Relaxed structures: Pt5Cu6Zn

One point defect at a time was put into Pt5Cu6Zn: Pt vacancy (site 2 of 3); Cu-on-Pt antisite (site 2 of 3). The perfect cell has 36 atoms. Its lattice was held, and the atoms relaxed.

Pt5Cu6Zn (Immm), relaxed in PBEsol:
{"group": "Immm", "cell": {"a": 3.815, "b": 7.227, "c": 11.414}, "sites": [["Cu", "4h", 0, 0.2535, 0.5], ["Cu", "8l", 0, 0.2487, 0.1673], ["Pt", "2a", 0, 0, 0], ["Pt", "4i", 0, 0, 0.3421], ["Pt", "4j", 0, 0.5, 0.3311], ["Zn", "2d", 0, 0.5, 0]]}

Pt5Cu6Zn (Immm), relaxed in r2SCAN+D3(BJ):
{"group": "Immm", "cell": {"a": 3.817, "b": 7.201, "c": 11.412}, "sites": [["Cu", "4h", 0, 0.2536, 0.5], ["Cu", "8l", 0, 0.2488, 0.1672], ["Pt", "2a", 0, 0, 0], ["Pt", "4i", 0, 0, 0.3427], ["Pt", "4j", 0, 0.5, 0.331], ["Zn", "2d", 0, 0.5, 0]]}

A neutral Pt vacancy (site 2 of 3) in Pt5Cu6Zn (Immm), 36-atom cell, relaxed in r2SCAN:
{"group": "Imm2", "cell": {"a": 7.267, "b": 11.502, "c": 11.469}, "sites": [["Cu", "4c", 0.2444, 0, 0.8294], ["Cu", "4c", 0.2481, 0, 0.5054], ["Cu", "4c", 0.2486, 0, 0.1677], ["Cu", "8e", 0.2456, 0.1671, 0.9994], ["Cu", "8e", 0.2486, 0.3329, 0.8329], ["Cu", "8e", 0.2487, 0.1645, 0.6671], ["Pt", "2a", 0, 0, 0.3474], ["Pt", "2a", 0, 0, 0.9984], ["Pt", "2b", 0, 0.5, 0.1677], ["Pt", "2b", 0, 0.5, 0.8306], ["Pt", "4d", 0, 0.1645, 0.8282], ["Pt", "4d", 0, 0.1659, 0.1697], ["Pt", "4d", 0, 0.3308, 0.6567], ["Pt", "4d", 0, 0.3341, 0.0003], ["Pt", "4d", 0, 0.3356, 0.3414], ["Zn", "2b", 0, 0.5, 0.5004], ["Zn", "4d", 0, 0.1655, 0.5015]]}

A neutral Pt vacancy (site 2 of 3) in Pt5Cu6Zn (Immm), 36-atom cell, relaxed in PBEsol:
{"group": "Imm2", "cell": {"a": 7.227, "b": 11.446, "c": 11.414}, "sites": [["Cu", "4c", 0.2442, 0, 0.8293], ["Cu", "4c", 0.2475, 0, 0.5051], ["Cu", "4c", 0.2487, 0, 0.1675], ["Cu", "8e", 0.2464, 0.1671, 0.9995], ["Cu", "8e", 0.2481, 0.1642, 0.667], ["Cu", "8e", 0.2489, 0.333, 0.8331], ["Pt", "2a", 0, 0, 0.3456], ["Pt", "2a", 0, 0, 0.9984], ["Pt", "2b", 0, 0.5, 0.1676], ["Pt", "2b", 0, 0.5, 0.831], ["Pt", "4d", 0, 0.1648, 0.8288], ["Pt", "4d", 0, 0.1663, 0.1693], ["Pt", "4d", 0, 0.3311, 0.6578], ["Pt", "4d", 0, 0.3342, 0.0004], ["Pt", "4d", 0, 0.3354, 0.3405], ["Zn", "2b", 0, 0.5, 0.5002], ["Zn", "4d", 0, 0.1652, 0.5018]]}

A neutral Pt vacancy (site 2 of 3) in Pt5Cu6Zn (Immm), 36-atom cell, relaxed in r2SCAN+D3(BJ):
{"group": "Imm2", "cell": {"a": 7.201, "b": 11.451, "c": 11.412}, "sites": [["Cu", "4c", 0.2441, 0, 0.8291], ["Cu", "4c", 0.246, 0, 0.5064], ["Cu", "4c", 0.2489, 0, 0.1676], ["Cu", "8e", 0.2461, 0.1671, 0.9994], ["Cu", "8e", 0.2474, 0.1638, 0.6665], ["Cu", "8e", 0.2489, 0.3329, 0.8332], ["Pt", "2a", 0, 0, 0.3467], ["Pt", "2a", 0, 0, 0.9985], ["Pt", "2b", 0, 0.5, 0.1676], ["Pt", "2b", 0, 0.5, 0.8313], ["Pt", "4d", 0, 0.1644, 0.8281], ["Pt", "4d", 0, 0.1663, 0.1696], ["Pt", "4d", 0, 0.3312, 0.6571], ["Pt", "4d", 0, 0.3342, 0.0003], ["Pt", "4d", 0, 0.3356, 0.341], ["Zn", "2b", 0, 0.5, 0.5002], ["Zn", "4d", 0, 0.1655, 0.5017]]}

A neutral Cu-on-Pt antisite (site 2 of 3) in Pt5Cu6Zn (Immm), 36-atom cell, relaxed in r2SCAN:
{"group": "Imm2", "cell": {"a": 7.267, "b": 11.502, "c": 11.469}, "sites": [["Cu", "2b", 0, 0.5, 0.6633], ["Cu", "4c", 0.2477, 0.5, 0.8312], ["Cu", "4c", 0.2483, 0.5, 0.168], ["Cu", "4c", 0.2488, 0.5, 0.5045], ["Cu", "8e", 0.2451, 0.3331, 0.9992], ["Cu", "8e", 0.248, 0.1671, 0.8325], ["Cu", "8e", 0.2495, 0.3352, 0.6662], ["Pt", "2a", 0, 0, 0.1685], ["Pt", "2a", 0, 0, 0.8317], ["Pt", "2b", 0, 0.5, 0.3457], ["Pt", "2b", 0, 0.5, 0.9994], ["Pt", "4d", 0, 0.1661, 0.3422], ["Pt", "4d", 0, 0.1664, 0.9997], ["Pt", "4d", 0, 0.1673, 0.6564], ["Pt", "4d", 0, 0.3334, 0.1694], ["Pt", "4d", 0, 0.3357, 0.8276], ["Zn", "2a", 0, 0, 0.5], ["Zn", "4d", 0, 0.3337, 0.5009]]}

A neutral Cu-on-Pt antisite (site 2 of 3) in Pt5Cu6Zn (Immm), 36-atom cell, relaxed in PBEsol:
{"group": "Imm2", "cell": {"a": 7.227, "b": 11.446, "c": 11.414}, "sites": [["Cu", "2b", 0, 0.5, 0.6638], ["Cu", "4c", 0.2477, 0.5, 0.8313], ["Cu", "4c", 0.2485, 0.5, 0.5041], ["Cu", "4c", 0.2485, 0.5, 0.1677], ["Cu", "8e", 0.2459, 0.3331, 0.9993], ["Cu", "8e", 0.2483, 0.1671, 0.8327], ["Cu", "8e", 0.2492, 0.3352, 0.6661], ["Pt", "2a", 0, 0, 0.1683], ["Pt", "2a", 0, 0, 0.8319], ["Pt", "2b", 0, 0.5, 0.3442], ["Pt", "2b", 0, 0.5, 0.9995], ["Pt", "4d", 0, 0.1661, 0.3413], ["Pt", "4d", 0, 0.1664, 0.9998], ["Pt", "4d", 0, 0.1672, 0.6575], ["Pt", "4d", 0, 0.3333, 0.1691], ["Pt", "4d", 0, 0.3355, 0.8282], ["Zn", "2a", 0, 0, 0.4999], ["Zn", "4d", 0, 0.3339, 0.501]]}

A neutral Cu-on-Pt antisite (site 2 of 3) in Pt5Cu6Zn (Immm), 36-atom cell, relaxed in r2SCAN+D3(BJ):
{"group": "Imm2", "cell": {"a": 7.201, "b": 11.451, "c": 11.412}, "sites": [["Cu", "2a", 0, 0, 0.6633], ["Cu", "4c", 0.2478, 0, 0.8313], ["Cu", "4c", 0.2479, 0, 0.5047], ["Cu", "4c", 0.2486, 0, 0.1677], ["Cu", "8e", 0.2457, 0.1669, 0.9992], ["Cu", "8e", 0.2484, 0.3329, 0.8328], ["Cu", "8e", 0.2488, 0.1646, 0.6658], ["Pt", "2a", 0, 0, 0.345], ["Pt", "2a", 0, 0, 0.9995], ["Pt", "2b", 0, 0.5, 0.1685], ["Pt", "2b", 0, 0.5, 0.832], ["Pt", "4d", 0, 0.1643, 0.8278], ["Pt", "4d", 0, 0.1668, 0.1693], ["Pt", "4d", 0, 0.3329, 0.6568], ["Pt", "4d", 0, 0.3336, 0.9997], ["Pt", "4d", 0, 0.3339, 0.3419], ["Zn", "2b", 0, 0.5, 0.4999], ["Zn", "4d", 0, 0.1662, 0.501]]}
